Relaxed structures: Zn7S4Te3

One point defect at a time was put into Zn7S4Te3: S vacancy (site 2 of 4); Zn vacancy (site 3 of 7); Cu interstitial. The perfect cell has 42 atoms. Its lattice was held, and the atoms relaxed.

Zn7S4Te3 (R3m), relaxed in r2SCAN+rVV10:
{"group": "R3m", "cell": {"a": 4.019, "c": 68.883}, "sites": [["S", "3a", 0, 0, 0.0421], ["S", "3a", 0, 0, 0.1724], ["S", "3a", 0, 0, 0.4623], ["S", "3a", 0, 0, 0.7522], ["Te", "3a", 0, 0, 0.3264], ["Te", "3a", 0, 0, 0.6067], ["Te", "3a", 0, 0, 0.8869], ["Zn", "3a", 0, 0, 0.0086], ["Zn", "3a", 0, 0, 0.1386], ["Zn", "3a", 0, 0, 0.2887], ["Zn", "3a", 0, 0, 0.4285], ["Zn", "3a", 0, 0, 0.569], ["Zn", "3a", 0, 0, 0.7184], ["Zn", "3a", 0, 0, 0.8488]]}

A neutral S vacancy (site 2 of 4) in Zn7S4Te3 (R3m), 42-atom cell, relaxed in r2SCAN:
41
Lattice="-6.0585 -3.4979 0 6.0585 -3.4979 0 2.0195 1.166 23.0594" pbc="T T T"
Te -1.924 -5.733 0.41
Te -3.934 -2.271 0.43
Te 0.131 -2.298 0.41
Zn -3.987 -2.302 3.05
Zn 0.056 -2.312 3.034
Zn 4.084 -2.293 3.034
Te 0.044 -4.64 4.136
Te -1.967 -1.135 4.119
Te 2.062 -1.14 4.136
Zn -2.028 -1.171 6.742
Zn -0.011 -4.673 6.76
Zn 2.006 -1.171 6.76
Te -2.034 -3.503 7.84
Te 2.008 -3.507 7.84
Te -0.021 -0.012 7.85
Zn -2.081 -3.542 10.489
Zn 1.951 -3.529 10.489
Zn -0.083 -0.048 10.5
S -4.117 -2.377 11.168
S -0.068 -2.386 11.223
S 3.958 -2.364 11.223
Zn -4.186 -2.417 13.488
Zn -0.076 -2.428 13.577
Zn 3.918 -2.349 13.577
S -2.123 -1.226 14.165
S -0.093 -4.775 14.302
S 1.877 -1.191 14.302
Zn -2.574 -1.486 16.378
Zn 0.043 -4.904 16.687
Zn 1.833 -1.008 16.687
S -2.056 -3.578 17.183
S 1.932 -3.49 17.183
Zn 0.293 0.169 18.863
Zn -1.884 -3.411 19.531
Zn 2.162 -3.424 19.531
S 4.23 -2.279 20.021
S 0.141 -2.193 20.021
S -3.89 -2.246 20.123
Zn 4.192 -2.294 22.349
Zn 0.109 -2.218 22.349
Zn -3.952 -2.281 22.44

A neutral S vacancy (site 2 of 4) in Zn7S4Te3 (R3m), 42-atom cell, relaxed in PBEsol:
41
Lattice="-6.012 -3.471 0 6.012 -3.471 0 2.004 1.157 22.9217" pbc="T T T"
Te -1.905 -5.681 0.405
Te -3.899 -2.251 0.429
Te 0.14 -2.281 0.405
Zn -3.954 -2.283 3.029
Zn 0.059 -2.295 3.009
Zn 4.054 -2.272 3.009
Te 0.046 -4.604 4.115
Te -1.947 -1.124 4.094
Te 2.048 -1.13 4.115
Zn -0.011 -4.638 6.72
Zn -2.012 -1.162 6.698
Zn 1.99 -1.162 6.72
Te -2.018 -3.475 7.8
Te 1.993 -3.481 7.8
Te -0.022 -0.013 7.812
Zn -2.068 -3.516 10.434
Zn 1.933 -3.504 10.434
Zn -0.087 -0.05 10.448
S -4.089 -2.361 11.102
S -0.071 -2.371 11.159
S 3.924 -2.347 11.159
Zn -4.158 -2.401 13.414
Zn -0.078 -2.416 13.504
Zn 3.88 -2.331 13.504
S -2.112 -1.219 14.072
S -0.098 -4.742 14.224
S 1.856 -1.184 14.224
Zn -2.569 -1.483 16.275
Zn 0.046 -4.894 16.597
Zn 1.797 -0.985 16.597
S -2.042 -3.565 17.078
S 1.903 -3.457 17.078
Zn 0.29 0.167 18.765
Zn -1.861 -3.378 19.404
Zn 2.156 -3.394 19.404
S 4.216 -2.262 19.888
S 0.15 -2.16 19.888
S -3.856 -2.226 19.996
Zn 4.17 -2.276 22.202
Zn 0.113 -2.193 22.202
Zn -3.917 -2.261 22.298

A neutral S vacancy (site 2 of 4) in Zn7S4Te3 (R3m), 42-atom cell, relaxed in r2SCAN+rVV10:
41
Lattice="-6.0291 -3.4809 0 6.0291 -3.4809 0 2.0097 1.1603 22.9611" pbc="T T T"
Te -1.916 -5.702 0.404
Te -3.916 -2.261 0.428
Te 0.133 -2.289 0.404
Zn -3.969 -2.291 3.035
Zn 0.056 -2.302 3.015
Zn 4.063 -2.281 3.015
Te 0.043 -4.618 4.121
Te -1.956 -1.129 4.1
Te 2.051 -1.135 4.121
Zn -0.01 -4.651 6.732
Zn -2.016 -1.164 6.71
Zn 1.997 -1.164 6.732
Te -2.022 -3.485 7.811
Te 2 -3.49 7.811
Te -0.02 -0.012 7.824
Zn -2.067 -3.523 10.45
Zn 1.945 -3.51 10.45
Zn -0.082 -0.047 10.466
S -4.093 -2.363 11.121
S -0.064 -2.374 11.18
S 3.941 -2.349 11.18
Zn -4.16 -2.402 13.435
Zn -0.071 -2.418 13.53
Zn 3.899 -2.333 13.53
S -2.106 -1.216 14.105
S -0.089 -4.753 14.247
S 1.868 -1.181 14.247
Zn -2.549 -1.472 16.317
Zn 0.05 -4.924 16.625
Zn 1.79 -0.975 16.625
S -2.047 -3.57 17.102
S 1.914 -3.468 17.102
Zn 0.274 0.158 18.789
Zn -1.876 -3.393 19.437
Zn 2.152 -3.409 19.437
S 4.219 -2.275 19.923
S 0.139 -2.171 19.923
S -3.88 -2.24 20.028
Zn 4.175 -2.287 22.244
Zn 0.107 -2.203 22.244
Zn -3.935 -2.272 22.336

A neutral Zn vacancy (site 3 of 7) in Zn7S4Te3 (R3m), 42-atom cell, spin-polarized, relaxed in r2SCAN:
41
Lattice="-6.0585 -3.4979 0 6.0585 -3.4979 0 2.0195 1.166 23.0594" pbc="T T T"
Te -4.04 -2.332 0.462
Te -0.001 -2.332 0.462
Te 4.038 -2.332 0.482
Zn -4.039 -2.332 3.057
Zn 0 -2.332 3.057
Zn 4.039 -2.332 3.075
Te 0.003 -4.662 4.155
Te -2.019 -1.17 4.154
Te 2.016 -1.164 4.154
Zn 0.002 -4.663 6.778
Zn -2.019 -1.167 6.777
Zn 2.019 -1.165 6.777
Te -2.019 -3.499 7.854
Te 2.021 -3.497 7.854
Te -0.001 0 7.854
Zn -2.017 -3.498 10.586
Zn 2.019 -3.498 10.586
Zn 6.059 -3.495 10.586
S -4.038 -2.332 11.15
S 0.001 -2.331 11.15
S 4.04 -2.331 11.151
Zn 1.976 -5.804 13.583
Zn 0 -2.383 13.583
Zn 4.084 -2.306 13.584
S -2.019 -1.166 14.108
S 2.02 -1.166 14.108
S 0 -4.664 14.154
Zn -2.019 -1.166 16.487
Zn 2.019 -1.166 16.487
S -2.155 -3.42 17.095
S 2.155 -3.419 17.095
S 0 -0.156 17.095
Zn -2.015 -3.501 19.345
Zn 2.013 -3.501 19.346
Zn 6.058 -3.493 19.345
S 2.004 -5.821 20.12
S -0.001 -2.35 20.12
S 4.053 -2.324 20.12
Zn 2.011 -5.825 22.376
Zn 0 -2.342 22.376
Zn 4.046 -2.328 22.376

A neutral Zn vacancy (site 3 of 7) in Zn7S4Te3 (R3m), 42-atom cell, spin-polarized, relaxed in PBEsol:
41
Lattice="-6.012 -3.471 0 6.012 -3.471 0 2.004 1.157 22.9217" pbc="T T T"
Te -4.009 -2.315 0.457
Te -0.001 -2.314 0.457
Te 4.007 -2.315 0.478
Zn -4.008 -2.314 3.034
Zn 0 -2.314 3.034
Zn 4.009 -2.314 3.052
Te 0.004 -4.626 4.137
Te -2.004 -1.161 4.135
Te 2.001 -1.155 4.135
Zn 0.002 -4.627 6.738
Zn -2.003 -1.158 6.738
Zn 2.003 -1.156 6.738
Te -2.004 -3.472 7.821
Te 2.006 -3.47 7.821
Te 6.012 -3.47 7.821
Zn -2.001 -3.471 10.528
Zn 2.004 -3.471 10.528
Zn 6.013 -3.468 10.528
S -4.006 -2.313 11.09
S 0.001 -2.313 11.09
S 4.009 -2.313 11.091
Zn 1.953 -5.755 13.505
Zn 0.001 -2.374 13.505
Zn 4.061 -2.284 13.506
S -2.004 -1.157 14.026
S 2.004 -1.157 14.026
S 0.001 -4.628 14.107
Zn -2.005 -1.158 16.393
Zn 2.003 -1.157 16.393
S -2.118 -3.407 16.978
S 2.116 -3.407 16.978
S -0.001 -0.13 16.978
Zn -2.007 -3.471 19.224
Zn 2.003 -3.472 19.224
Zn -0.001 -0.002 19.224
S 1.988 -5.778 19.986
S -0.001 -2.332 19.986
S 4.021 -2.307 19.985
Zn 1.995 -5.781 22.232
Zn -0.001 -2.324 22.232
Zn 4.015 -2.31 22.232

A neutral Zn vacancy (site 3 of 7) in Zn7S4Te3 (R3m), 42-atom cell, spin-polarized, relaxed in r2SCAN+rVV10:
41
Lattice="-6.0291 -3.4809 0 6.0291 -3.4809 0 2.0097 1.1603 22.9611" pbc="T T T"
Te -4.02 -2.321 0.458
Te -0.001 -2.321 0.458
Te 4.019 -2.321 0.476
Zn -4.02 -2.32 3.041
Zn 0 -2.321 3.041
Zn 4.02 -2.32 3.056
Te 0.003 -4.639 4.143
Te -2.009 -1.163 4.14
Te 2.007 -1.158 4.14
Zn -2.009 -1.161 6.749
Zn 2.009 -1.159 6.749
Zn 0.002 -4.64 6.753
Te -2.01 -3.481 7.832
Te 2.012 -3.48 7.832
Te 0 0 7.832
Zn -2.008 -3.481 10.551
Zn 2.011 -3.48 10.551
Zn 0.001 0.001 10.551
S 2.009 -5.8 11.11
S 0.001 -2.322 11.11
S 4.022 -2.319 11.111
Zn 1.963 -5.774 13.536
Zn 0.001 -2.375 13.536
Zn 4.067 -2.293 13.537
S -2.009 -1.16 14.045
S 2.01 -1.16 14.045
S 0.001 -4.641 14.127
Zn -2.01 -1.161 16.417
Zn 2.009 -1.16 16.417
S -2.118 -3.419 17.004
S 2.118 -3.418 17.004
S -0.001 -0.125 17.004
Zn -2.003 -3.486 19.253
Zn 2.001 -3.486 19.253
Zn 6.028 -3.473 19.253
S 1.997 -5.796 20.022
S -0.001 -2.334 20.022
S 4.029 -2.315 20.022
Zn 2.002 -5.798 22.273
Zn -0.001 -2.329 22.273
Zn 4.025 -2.317 22.272

A neutral Cu interstitial in Zn7S4Te3 (R3m), 42-atom cell, spin-polarized, relaxed in r2SCAN:
43
Lattice="-6.0585 -3.4979 0 6.0585 -3.4979 0 2.0195 1.166 23.0594" pbc="T T T"
Te -2.02 -5.783 0.439
Te 2.006 -5.783 0.432
Te -0.007 -2.274 0.439
Zn 1.966 -5.806 3.016
Zn 4.087 -2.308 3.025
Zn -0.002 -2.22 3.025
Te -0.001 -4.574 4.158
Te 4 -4.632 4.152
Te 2.05 -1.13 4.158
Cu 6.054 -3.446 5.47
Zn 0.006 -4.657 6.834
Zn 4.091 -4.579 6.829
Zn 1.981 -1.083 6.834
Te -2.014 -3.439 7.84
Te 2.027 -3.441 7.84
Te 6.066 -3.439 8.089
Zn -2.016 -3.441 10.525
Zn 2.023 -3.441 10.525
Zn 6.063 -3.441 10.763
S 2.049 -5.758 11.201
S 0.003 -2.305 11.2
S 4.017 -2.261 11.2
Zn 2.043 -5.762 13.541
Zn 0.003 -2.3 13.541
Zn 4.021 -2.264 13.541
S 0.003 -4.621 14.18
S 4.052 -4.602 14.18
S 2.011 -1.104 14.18
Zn 0 -4.614 16.51
Zn 4.04 -4.609 16.51
Zn 2.016 -1.11 16.51
S -2.019 -3.445 17.154
S 2.018 -3.442 17.154
S 6.056 -3.445 17.162
Zn -2.018 -3.446 19.483
Zn 2.018 -3.441 19.483
Zn 6.054 -3.446 19.488
S 2.018 -5.777 20.117
S -0.001 -2.28 20.141
S 4.036 -2.278 20.141
Zn 2.012 -5.78 22.41
Zn -0.005 -2.283 22.44
Zn 4.032 -2.28 22.44

A neutral Cu interstitial in Zn7S4Te3 (R3m), 42-atom cell, spin-polarized, relaxed in PBEsol:
43
Lattice="-6.012 -3.471 0 6.012 -3.471 0 2.004 1.157 22.9217" pbc="T T T"
Te -2.001 -5.74 0.44
Te 1.99 -5.739 0.439
Te -0.006 -2.253 0.44
Zn 1.927 -5.776 3.01
Zn 4.078 -2.307 3.011
Zn -0.005 -2.176 3.011
Te -0.005 -4.517 4.147
Te 2.051 -1.136 4.147
Te 3.952 -4.607 4.151
Cu 6.012 -3.417 5.418
Zn 0.008 -4.625 6.787
Zn 4.064 -4.542 6.791
Zn 1.964 -1.071 6.787
Te -1.997 -3.414 7.798
Te 2.011 -3.413 7.798
Te 6.021 -3.412 8.046
Zn -2.002 -3.416 10.456
Zn 2.006 -3.416 10.456
Zn 6.014 -3.416 10.701
S 2.029 -5.717 11.13
S 0.001 -2.286 11.131
S 3.986 -2.246 11.131
Zn 2.025 -5.719 13.46
Zn 0.003 -2.279 13.461
Zn 3.993 -2.248 13.461
S 0.003 -4.585 14.091
S 4.02 -4.567 14.092
S 1.996 -1.096 14.091
Zn 0 -4.579 16.41
Zn 4.008 -4.574 16.411
Zn 2 -1.101 16.41
S -2.004 -3.419 17.047
S 2.002 -3.416 17.047
S 6.008 -3.42 17.055
Zn -2 -3.42 19.366
Zn 2.004 -3.413 19.366
Zn 6.007 -3.42 19.371
S 2.004 -5.731 19.987
S -0.001 -2.262 20.017
S 4.006 -2.26 20.017
Zn 1.999 -5.734 22.267
Zn -0.005 -2.264 22.305
Zn 4.002 -2.263 22.305

A neutral Cu interstitial in Zn7S4Te3 (R3m), 42-atom cell, spin-polarized, relaxed in r2SCAN+rVV10:
43
Lattice="-6.0291 -3.4809 0 6.0291 -3.4809 0 2.0097 1.1603 22.9611" pbc="T T T"
Te 1.992 -5.758 0.432
Te -0.01 -2.263 0.44
Te 4.017 -2.277 0.44
Zn 1.946 -5.784 3.004
Zn 4.076 -2.304 3.014
Zn -0.005 -2.199 3.014
Te 3.97 -4.616 4.144
Te -0.002 -4.542 4.147
Te 2.048 -1.131 4.147
Cu 6.025 -3.429 5.443
Zn 0.009 -4.635 6.801
Zn 4.075 -4.555 6.799
Zn 1.973 -1.075 6.801
Te -2.001 -3.421 7.81
Te 2.019 -3.422 7.81
Te 6.039 -3.421 8.063
Zn -2.004 -3.424 10.477
Zn 2.015 -3.424 10.477
Zn 6.036 -3.423 10.721
S 2.041 -5.73 11.152
S 0.005 -2.292 11.152
S 4 -2.25 11.152
Zn 2.034 -5.733 13.487
Zn 0.004 -2.288 13.487
Zn 4.003 -2.253 13.487
S 0.004 -4.598 14.117
S 4.034 -4.579 14.117
S 2.002 -1.098 14.117
Zn 0 -4.592 16.441
Zn 4.02 -4.587 16.441
Zn 2.006 -1.104 16.441
S -2.009 -3.429 17.077
S 2.008 -3.426 17.077
S 6.025 -3.429 17.085
Zn -2.008 -3.43 19.4
Zn 2.008 -3.424 19.4
Zn 6.023 -3.431 19.406
S 2.007 -5.749 20.022
S -0.002 -2.269 20.051
S 4.016 -2.267 20.051
Zn 1.999 -5.754 22.308
Zn -0.008 -2.273 22.343
Zn 4.01 -2.27 22.343
